Relaxed structures: PtNiCu2

Biaxial strain was applied to PtNiCu2 in the (10-10) plane. Positive strain is tensile. The atoms and the rest of the lattice relaxed, so that the only stress is the imposed one.

PtNiCu2 (R3m), +1% biaxial strain in the (10-10) plane, spin-polarized, relaxed in PBEsol (VASP):
{"group": "Cm", "cell": {"a": 4.506, "b": 2.648, "c": 8.485, "beta": 100.67}, "sites": [["Cu", "2a", 0.2452, 0.5, 0.2388], ["Cu", "2a", 0.4992, 0.5, 0.9971], ["Ni", "2a", 0.2548, 0, 0.7614], ["Pt", "2a", 0.0008, 0.5, 0.5027]]}
